Relaxed structures: InGaAl2N4

Biaxial strain was applied to InGaAl2N4 in the (0001) plane. Positive strain is tensile. The atoms and the rest of the lattice relaxed, so that the only stress is the imposed one.

InGaAl2N4 (R-3m), -1% biaxial strain in the (0001) plane, relaxed in r2SCAN (VASP):
{"group": "R-3m", "cell": {"a": 2.969, "c": 29.753}, "sites": [["Al", "6c", 0, 0, 0.2467], ["Ga", "3b", 0, 0, 0.5], ["In", "3a", 0, 0, 0], ["N", "6c", 0, 0, 0.125], ["N", "6c", 0, 0, 0.3828]]}

InGaAl2N4 (R-3m), -1% biaxial strain in the (0001) plane, relaxed in PBEsol (Quantum ESPRESSO):
{"group": "R-3m", "cell": {"a": 2.97, "c": 29.761}, "sites": [["Al", "6c", 0, 0, 0.2467], ["Ga", "3b", 0, 0, 0.5], ["In", "3a", 0, 0, 0], ["N", "6c", 0, 0, 0.1251], ["N", "6c", 0, 0, 0.3828]]}

InGaAl2N4 (R-3m), +1% biaxial strain in the (0001) plane, relaxed in r2SCAN (VASP):
{"group": "R-3m", "cell": {"a": 3.029, "c": 29.573}, "sites": [["Al", "6c", 0, 0, 0.2468], ["Ga", "3b", 0, 0, 0.5], ["In", "3a", 0, 0, 0], ["N", "6c", 0, 0, 0.125], ["N", "6c", 0, 0, 0.3826]]}

InGaAl2N4 (R-3m), +1% biaxial strain in the (0001) plane, relaxed in PBEsol (Quantum ESPRESSO):
{"group": "R-3m", "cell": {"a": 3.03, "c": 29.565}, "sites": [["Al", "6c", 0, 0, 0.2468], ["Ga", "3b", 0, 0, 0.5], ["In", "3a", 0, 0, 0], ["N", "6c", 0, 0, 0.125], ["N", "6c", 0, 0, 0.3826]]}

InGaAl2N4 (R-3m), +2% biaxial strain in the (0001) plane, relaxed in r2SCAN (VASP):
{"group": "R-3m", "cell": {"a": 3.059, "c": 29.481}, "sites": [["Al", "6c", 0, 0, 0.2468], ["Ga", "3b", 0, 0, 0.5], ["In", "3a", 0, 0, 0], ["N", "6c", 0, 0, 0.125], ["N", "6c", 0, 0, 0.3825]]}

InGaAl2N4 (R-3m), +2% biaxial strain in the (0001) plane, relaxed in PBEsol (Quantum ESPRESSO):
{"group": "R-3m", "cell": {"a": 3.06, "c": 29.47}, "sites": [["Al", "6c", 0, 0, 0.2468], ["Ga", "3b", 0, 0, 0.5], ["In", "3a", 0, 0, 0], ["N", "6c", 0, 0, 0.125], ["N", "6c", 0, 0, 0.3825]]}

InGaAl2N4 (R-3m), +2% biaxial strain in the (0001) plane, other dimensions held, relaxed in r2SCAN (VASP):
{"group": "R-3m", "cell": {"a": 3.059, "c": 29.662}, "sites": [["Al", "6c", 0, 0, 0.2468], ["Ga", "3b", 0, 0, 0.5], ["In", "3a", 0, 0, 0], ["N", "6c", 0, 0, 0.125], ["N", "6c", 0, 0, 0.3825]]}

InGaAl2N4 (R-3m), +2% biaxial strain in the (0001) plane, other dimensions held, relaxed in PBEsol (Quantum ESPRESSO):
{"group": "R-3m", "cell": {"a": 3.06, "c": 29.662}, "sites": [["Al", "6c", 0, 0, 0.2469], ["Ga", "3b", 0, 0, 0.5], ["In", "3a", 0, 0, 0], ["N", "6c", 0, 0, 0.125], ["N", "6c", 0, 0, 0.3825]]}
